Relaxed structures: LaAu2Ge2

In LaAu2Ge2, one Au atom in 10 was replaced by Ni, Cu or Ag. All runs used one cell of 25 atoms, in which the atoms and the lattice relaxed.

LaAu2Ge2 (I4/mmm), relaxed in r2SCAN+rVV10:
{"group": "I4/mmm", "cell": {"a": 4.441, "c": 10.459}, "sites": [["Au", "4d", 0, 0.5, 0.25], ["Ge", "4e", 0, 0, 0.3826], ["La", "2a", 0, 0, 0]]}

Ni substituting for Au in LaAu2Ge2 (I4/mmm), 1 in 10, relaxed in r2SCAN:
{"group": "I-4", "cell": {"a": 9.939, "c": 10.401}, "sites": [["Au", "2d", 0, 0.5, 0.75], ["Au", "8g", 0.0995, 0.7971, 0.2489], ["Au", "8g", 0.1066, 0.8014, 0.755], ["Ge", "4e", 0, 0, 0.3806], ["Ge", "8g", 0.0915, 0.3178, 0.1227], ["Ge", "8g", 0.0982, 0.2984, 0.8844], ["La", "2a", 0, 0, 0], ["La", "8g", 0.1004, 0.2987, 0.501], ["Ni", "2c", 0, 0.5, 0.25]]}

Ni substituting for Au in LaAu2Ge2 (I4/mmm), 1 in 10, relaxed in PBEsol:
{"group": "I-4", "cell": {"a": 9.817, "c": 10.372}, "sites": [["Au", "2d", 0, 0.5, 0.75], ["Au", "8g", 0.0997, 0.7978, 0.2491], ["Au", "8g", 0.1062, 0.8012, 0.755], ["Ge", "4e", 0, 0, 0.3809], ["Ge", "8g", 0.0916, 0.3175, 0.1226], ["Ge", "8g", 0.0987, 0.2987, 0.8846], ["La", "2a", 0, 0, 0], ["La", "8g", 0.1004, 0.2987, 0.5006], ["Ni", "2c", 0, 0.5, 0.25]]}

Ni substituting for Au in LaAu2Ge2 (I4/mmm), 1 in 10, relaxed in r2SCAN+rVV10:
{"group": "I-4", "cell": {"a": 9.877, "c": 10.379}, "sites": [["Au", "2d", 0, 0.5, 0.75], ["Au", "8g", 0.0996, 0.7973, 0.249], ["Au", "8g", 0.1064, 0.8013, 0.7549], ["Ge", "4e", 0, 0, 0.381], ["Ge", "8g", 0.0916, 0.3176, 0.1224], ["Ge", "8g", 0.0984, 0.2985, 0.8848], ["La", "2a", 0, 0, 0], ["La", "8g", 0.1005, 0.2986, 0.501], ["Ni", "2c", 0, 0.5, 0.25]]}

Ni substituting for Au in LaAu2Ge2 (I4/mmm), 1 in 10, relaxed in HSE06:
{"group": "I-4", "cell": {"a": 9.881, "c": 10.465}, "sites": [["Au", "2d", 0, 0.5, 0.75], ["Au", "8g", 0.1003, 0.7986, 0.249], ["Au", "8g", 0.1051, 0.8004, 0.7542], ["Ge", "4e", 0, 0, 0.3817], ["Ge", "8g", 0.0917, 0.317, 0.1234], ["Ge", "8g", 0.0984, 0.2991, 0.8864], ["La", "2a", 0, 0, 0], ["La", "8g", 0.1003, 0.299, 0.4997], ["Ni", "2c", 0, 0.5, 0.25]]}

Cu substituting for Au in LaAu2Ge2 (I4/mmm), 1 in 10, relaxed in r2SCAN:
{"group": "I-4", "cell": {"a": 9.914, "c": 10.499}, "sites": [["Au", "2d", 0, 0.5, 0.75], ["Au", "8g", 0.0975, 0.7936, 0.2509], ["Au", "8g", 0.1041, 0.8022, 0.7529], ["Cu", "2c", 0, 0.5, 0.25], ["Ge", "4e", 0, 0, 0.3819], ["Ge", "8g", 0.0945, 0.3103, 0.1168], ["Ge", "8g", 0.0996, 0.2976, 0.8814], ["La", "2a", 0, 0, 0], ["La", "8g", 0.1006, 0.2992, 0.5022]]}

Cu substituting for Au in LaAu2Ge2 (I4/mmm), 1 in 10, relaxed in PBEsol:
{"group": "I-4", "cell": {"a": 9.803, "c": 10.447}, "sites": [["Au", "2d", 0, 0.5, 0.75], ["Au", "8g", 0.0982, 0.7951, 0.2509], ["Au", "8g", 0.104, 0.802, 0.7534], ["Cu", "2c", 0, 0.5, 0.25], ["Ge", "4e", 0, 0, 0.3818], ["Ge", "8g", 0.0942, 0.3106, 0.1176], ["Ge", "8g", 0.0999, 0.2981, 0.8819], ["La", "2a", 0, 0, 0], ["La", "8g", 0.1005, 0.2992, 0.5015]]}

Cu substituting for Au in LaAu2Ge2 (I4/mmm), 1 in 10, relaxed in r2SCAN+rVV10:
{"group": "I-4", "cell": {"a": 9.858, "c": 10.465}, "sites": [["Au", "2d", 0, 0.5, 0.75], ["Au", "8g", 0.0976, 0.794, 0.2508], ["Au", "8g", 0.1041, 0.8022, 0.7529], ["Cu", "2c", 0, 0.5, 0.25], ["Ge", "4e", 0, 0, 0.3821], ["Ge", "8g", 0.0945, 0.3104, 0.1168], ["Ge", "8g", 0.0997, 0.2978, 0.8818], ["La", "2a", 0, 0, 0], ["La", "8g", 0.1006, 0.2992, 0.5021]]}

Cu substituting for Au in LaAu2Ge2 (I4/mmm), 1 in 10, relaxed in HSE06:
{"group": "I-4", "cell": {"a": 9.863, "c": 10.562}, "sites": [["Au", "2d", 0, 0.5, 0.75], ["Au", "8g", 0.0977, 0.7943, 0.2509], ["Au", "8g", 0.1027, 0.8017, 0.7523], ["Cu", "2c", 0, 0.5, 0.25], ["Ge", "4e", 0, 0, 0.3828], ["Ge", "8g", 0.0954, 0.3084, 0.1163], ["Ge", "8g", 0.1001, 0.2981, 0.8825], ["La", "2a", 0, 0, 0], ["La", "8g", 0.1006, 0.2995, 0.5015]]}

Ag substituting for Au in LaAu2Ge2 (I4/mmm), 1 in 10, relaxed in r2SCAN:
{"group": "I-4", "cell": {"a": 9.96, "c": 10.544}, "sites": [["Ag", "2c", 0, 0.5, 0.25], ["Au", "2d", 0, 0.5, 0.75], ["Au", "8g", 0.0962, 0.7925, 0.2516], ["Au", "8g", 0.0993, 0.8023, 0.751], ["Ge", "4e", 0, 0, 0.3825], ["Ge", "8g", 0.1002, 0.2993, 0.1125], ["Ge", "8g", 0.1022, 0.2978, 0.8788], ["La", "2a", 0, 0, 0], ["La", "8g", 0.1006, 0.2995, 0.5032]]}

Ag substituting for Au in LaAu2Ge2 (I4/mmm), 1 in 10, relaxed in PBEsol:
{"group": "I-4", "cell": {"a": 9.849, "c": 10.49}, "sites": [["Ag", "2c", 0, 0.5, 0.25], ["Au", "2d", 0, 0.5, 0.75], ["Au", "8g", 0.0968, 0.7943, 0.2509], ["Au", "8g", 0.1002, 0.8019, 0.7509], ["Ge", "4e", 0, 0, 0.3823], ["Ge", "8g", 0.1, 0.3003, 0.1135], ["Ge", "8g", 0.1016, 0.298, 0.8793], ["La", "2a", 0, 0, 0], ["La", "8g", 0.1005, 0.2995, 0.5026]]}

Ag substituting for Au in LaAu2Ge2 (I4/mmm), 1 in 10, relaxed in r2SCAN+rVV10:
{"group": "I-4", "cell": {"a": 9.902, "c": 10.516}, "sites": [["Ag", "2c", 0, 0.5, 0.25], ["Au", "2d", 0, 0.5, 0.75], ["Au", "8g", 0.0964, 0.793, 0.2515], ["Au", "8g", 0.0995, 0.8022, 0.751], ["Ge", "4e", 0, 0, 0.3827], ["Ge", "8g", 0.1001, 0.2996, 0.1125], ["Ge", "8g", 0.1021, 0.2978, 0.8793], ["La", "2a", 0, 0, 0], ["La", "8g", 0.1005, 0.2996, 0.503]]}

Ag substituting for Au in LaAu2Ge2 (I4/mmm), 1 in 10, relaxed in HSE06:
{"group": "I-4", "cell": {"a": 9.909, "c": 10.601}, "sites": [["Ag", "2c", 0, 0.5, 0.25], ["Au", "2d", 0, 0.5, 0.75], ["Au", "8g", 0.0972, 0.7943, 0.2513], ["Au", "8g", 0.0991, 0.8017, 0.7509], ["Ge", "4e", 0, 0, 0.3833], ["Ge", "8g", 0.1001, 0.2991, 0.1129], ["Ge", "8g", 0.1019, 0.2984, 0.8805], ["La", "2a", 0, 0, 0], ["La", "8g", 0.1005, 0.2996, 0.5024]]}
